Relaxed structures: Hf3TaC2N2

One point defect at a time was put into Hf3TaC2N2: Hf vacancy (next to 2 C and 4 N); Ta vacancy. The perfect cell has 32 atoms. Its lattice was held, and the atoms relaxed.

Hf3TaC2N2 (Cmmm), relaxed in PBEsol (VASP):
{"group": "Cmmm", "cell": {"a": 6.392, "b": 8.99, "c": 3.194}, "sites": [["C", "4j", 0, 0.247, 0.5], ["Hf", "2c", 0, 0.5, 0.5], ["Hf", "4e", 0.25, 0.25, 0], ["N", "4g", 0.2479, 0, 0], ["Ta", "2d", 0, 0, 0.5]]}

A neutral Hf vacancy (next to 2 C and 4 N) in Hf3TaC2N2 (Cmmm), 32-atom cell, relaxed in r2SCAN (VASP):
{"group": "Fmmm", "cell": {"a": 6.426, "b": 12.86, "c": 18.061}, "sites": [["C", "8i", 0, 0, 0.133], ["C", "8i", 0, 0, 0.374], ["C", "16m", 0, 0.2498, 0.1236], ["Hf", "4b", 0, 0, 0.5], ["Hf", "8c", 0, 0.25, 0.25], ["Hf", "32p", 0.2471, 0.1237, 0.1214], ["N", "16k", 0.25, 0.1247, 0.25], ["N", "16o", 0.2371, 0.1328, 0.5], ["Ta", "8h", 0, 0.2385, 0], ["Ta", "8i", 0, 0, 0.2512]]}

A neutral Hf vacancy (next to 2 C and 4 N) in Hf3TaC2N2 (Cmmm), 32-atom cell, relaxed in PBEsol (VASP):
{"group": "Fmmm", "cell": {"a": 6.388, "b": 12.785, "c": 17.98}, "sites": [["C", "8i", 0, 0, 0.1323], ["C", "8i", 0, 0, 0.3738], ["C", "16m", 0, 0.25, 0.1234], ["Hf", "4b", 0, 0, 0.5], ["Hf", "8c", 0, 0.25, 0.25], ["Hf", "32p", 0.2474, 0.1238, 0.1217], ["N", "16k", 0.25, 0.1241, 0.25], ["N", "16o", 0.2382, 0.1323, 0.5], ["Ta", "8h", 0, 0.2389, 0], ["Ta", "8i", 0, 0, 0.2512]]}

A neutral Ta vacancy in Hf3TaC2N2 (Cmmm), 32-atom cell, relaxed in r2SCAN (VASP):
{"group": "Fmmm", "cell": {"a": 6.426, "b": 12.86, "c": 18.061}, "sites": [["C", "8i", 0, 0, 0.1299], ["C", "8i", 0, 0, 0.3771], ["C", "16m", 0, 0.2496, 0.1274], ["Hf", "8h", 0, 0.2389, 0], ["Hf", "8i", 0, 0, 0.2517], ["Hf", "32p", 0.248, 0.1228, 0.1217], ["N", "16k", 0.25, 0.1266, 0.25], ["N", "16o", 0.2314, 0.1297, 0.5], ["Ta", "4b", 0, 0, 0.5], ["Ta", "8c", 0, 0.25, 0.25]]}

A neutral Ta vacancy in Hf3TaC2N2 (Cmmm), 32-atom cell, relaxed in PBEsol (VASP):
{"group": "Fmmm", "cell": {"a": 6.388, "b": 12.785, "c": 17.98}, "sites": [["C", "8i", 0, 0, 0.1295], ["C", "8i", 0, 0, 0.3772], ["C", "16m", 0, 0.2497, 0.1274], ["Hf", "8h", 0, 0.2387, 0], ["Hf", "8i", 0, 0, 0.2516], ["Hf", "32p", 0.2484, 0.1231, 0.122], ["N", "16k", 0.25, 0.1269, 0.25], ["N", "16o", 0.232, 0.1287, 0.5], ["Ta", "4b", 0, 0, 0.5], ["Ta", "8c", 0, 0.25, 0.25]]}
